Relaxed structures: Eu4Sb2O

In Eu4Sb2O, every Eu atom was replaced by Sr, Yb or Pb. Each began in the structure of Eu4Sb2O, and the atoms and the lattice relaxed within its symmetry.

Eu4Sb2O (I4/mmm), spin-polarized, relaxed in r2SCAN (VASP):
{"group": "I4/mmm", "cell": {"a": 4.857, "c": 16.81}, "sites": [["Eu", "4c", 0, 0.5, 0], ["Eu", "4e", 0, 0, 0.1662], ["O", "2a", 0, 0, 0], ["Sb", "4e", 0, 0, 0.3619]]}

Eu4Sb2O (I4/mmm), spin-polarized, relaxed in HSE06 (our DFT code):
{"group": "I4/mmm", "cell": {"a": 4.928, "c": 17.115}, "sites": [["Eu", "4c", 0, 0.5, 0], ["Eu", "4e", 0, 0, 0.1678], ["O", "2a", 0, 0, 0], ["Sb", "4e", 0, 0, 0.3624]]}

Sr4Sb2O (I4/mmm), relaxed in PBEsol (our DFT code):
{"group": "I4/mmm", "cell": {"a": 4.925, "c": 17.103}, "sites": [["O", "2a", 0, 0, 0], ["Sb", "4e", 0, 0, 0.362], ["Sr", "4c", 0, 0.5, 0], ["Sr", "4e", 0, 0, 0.1681]]}

Sr4Sb2O (I4/mmm), relaxed in HSE06 (our DFT code):
{"group": "I4/mmm", "cell": {"a": 4.969, "c": 17.323}, "sites": [["O", "2a", 0, 0, 0], ["Sb", "4e", 0, 0, 0.3621], ["Sr", "4c", 0, 0.5, 0], ["Sr", "4e", 0, 0, 0.1686]]}

Yb4Sb2O (I4/mmm), unstable to distortion according to a learned potential, relaxed in PBEsol (our DFT code) (doubtful):
{"group": "I4/mmm", "cell": {"a": 4.587, "c": 15.78}, "sites": [["O", "2a", 0, 0, 0], ["Sb", "4e", 0, 0, 0.3609], ["Yb", "4c", 0, 0.5, 0], ["Yb", "4e", 0, 0, 0.1637]]}

Yb4Sb2O (I4/mmm), unstable to distortion according to a learned potential, relaxed in HSE06 (our DFT code):
{"group": "I4/mmm", "cell": {"a": 4.727, "c": 16.38}, "sites": [["O", "2a", 0, 0, 0], ["Sb", "4e", 0, 0, 0.3618], ["Yb", "4c", 0, 0.5, 0], ["Yb", "4e", 0, 0, 0.1658]]}

Pb4Sb2O (I4/mmm), unstable to distortion according to a learned potential, relaxed in PBEsol (our DFT code):
{"group": "I4/mmm", "cell": {"a": 4.871, "c": 16.279}, "sites": [["O", "2a", 0, 0, 0], ["Pb", "4c", 0, 0.5, 0], ["Pb", "4e", 0, 0, 0.1667], ["Sb", "4e", 0, 0, 0.3597]]}

Pb4Sb2O (I4/mmm), unstable to distortion according to a learned potential, relaxed in r2SCAN (VASP):
{"group": "I4/mmm", "cell": {"a": 4.914, "c": 16.533}, "sites": [["O", "2a", 0, 0, 0], ["Pb", "4c", 0, 0.5, 0], ["Pb", "4e", 0, 0, 0.1682], ["Sb", "4e", 0, 0, 0.3593]]}

Pb4Sb2O (I4/mmm), unstable to distortion according to a learned potential, relaxed in HSE06 (our DFT code):
{"group": "I4/mmm", "cell": {"a": 4.897, "c": 16.497}, "sites": [["O", "2a", 0, 0, 0], ["Pb", "4c", 0, 0.5, 0], ["Pb", "4e", 0, 0, 0.1682], ["Sb", "4e", 0, 0, 0.3596]]}

Yb4Sb2O (I4/mmm), held on the lattice of Eu4Sb2O, relaxed in PBEsol (our DFT code) (doubtful):
{"group": "I4/mmm", "cell": {"a": 4.772, "c": 16.515}, "sites": [["O", "2a", 0, 0, 0], ["Sb", "4e", 0, 0, 0.3637], ["Yb", "4c", 0, 0.5, 0], ["Yb", "4e", 0, 0, 0.1618]]}

Yb4Sb2O (I4/mmm), held on the lattice of Eu4Sb2O, relaxed in r2SCAN (VASP):
{"group": "I4/mmm", "cell": {"a": 4.857, "c": 16.811}, "sites": [["O", "2a", 0, 0, 0], ["Sb", "4e", 0, 0, 0.3639], ["Yb", "4c", 0, 0.5, 0], ["Yb", "4e", 0, 0, 0.1567]]}

Yb4Sb2O (I4/mmm), held on the lattice of Eu4Sb2O, relaxed in HSE06 (our DFT code):
{"group": "I4/mmm", "cell": {"a": 4.927, "c": 17.115}, "sites": [["O", "2a", 0, 0, 0], ["Sb", "4e", 0, 0, 0.3639], ["Yb", "4c", 0, 0.5, 0], ["Yb", "4e", 0, 0, 0.1641]]}
